Computed properties of TaVS4 (C2/m)

TaVS4 was derived from NbS2 (P63/mmc) by replacing 50% of the Nb by V in an ordered pattern, then replacing Nb by Ta.

We optimised the atoms and lattice with plane-wave rVV10 in our DFT code, keeping the symmetry. For comparison we relaxed it with r2SCAN+D3(BJ) (our DFT code).

Computing times, on virtual CPUs of a shared AMD EPYC server
Method | k-points | One run
rVV10 (our DFT code) | 9×6×9 | 2.4 min on 2 CPUs
r2SCAN+D3(BJ) (our DFT code) | 9×6×9 | 3.1 min on 2 CPUs
HSEsol (our DFT code) | 5×3×5 | 3.4 min on 4 CPUs
HSE06+D3(BJ) (our DFT code) | 9×6×9 | 4.7 min on 16 CPUs
PBEsol+DMFT (w2dynamics) | 10×6×10 | not given
One run is the wall time to compute the 12-atom cell from scratch, at fixed geometry with those k-points, plus any analysis of its bands, orbitals and charges, which differs between methods. DMFT's k-points and times are for primitive cells, which can have fewer atoms, and one run covers its bands and all the iterations of its loop.

The formation energy's elemental references include the S8 molecule. The density of states is a broadened average over interpolated bands, and can be 20% or more from the value at the Fermi level itself. Bulk TaVS4 was computed with parallel spins. At its relaxed geometry under rVV10, the lower of two antiparallel starts ends within 15 meV per magnetic atom, so the true order is left open. The geometry comes from the rVV10 functional, which tends to make lattice constants too large, by up to about 3%.

Formation energy (eV/atom): rVV10 gives −1.069, r2SCAN+D3(BJ) gives −1.205
Spin moment per atom (μB): rVV10 gives 0.28, r2SCAN+D3(BJ) gives 0.32
Volume per atom (Å³): rVV10 gives 18.98, r2SCAN+D3(BJ) gives 18.59
Density of states within 0.4 eV of E_F (states/eV per atom): rVV10 gives 0.45, r2SCAN+D3(BJ) gives 0.26

It has no band gap in rVV10, and the states at the Fermi level are mainly V d and Ta d. Local-orbital LDA in the program SIESTA disagrees on the density of states within 0.4 eV of E_F, giving 0.63 states/eV per atom. Dynamical mean-field theory (PBEsol+DMFT in w2dynamics; U = 4.9 eV and J = 0.64 eV on V d; a static U of 3 eV on S p) describes the paramagnet at 600 K. Such results depend on U and J, and some true Mott insulators stay metals. The paramagnet is a metal whose quasiparticles are damped, so its mass enhancement is rough. It has a mass enhancement of 1.8 and unscreened d moments of up to 0.9 μB.

The crystal is monoclinic (C2/m). Its primitive cell in extended XYZ format, in Å:
12
Lattice="-3.3118 0 0 0 5.7172 0 1.6559 -2.8582 -12.0294" pbc="T T T"
S -1.656 -0.999 -10.569
S 0 1.939 -10.54
S 0 3.778 -1.489
S -1.656 0.999 -1.46
S 0 3.774 -4.52
S -1.656 1.002 -4.567
S -1.656 -1.002 -7.462
S 0 1.944 -7.509
V -1.656 2.852 -9.023
V -1.656 2.865 -3.007
Ta 0 0.001 -9.017
Ta 0 -0.001 -3.012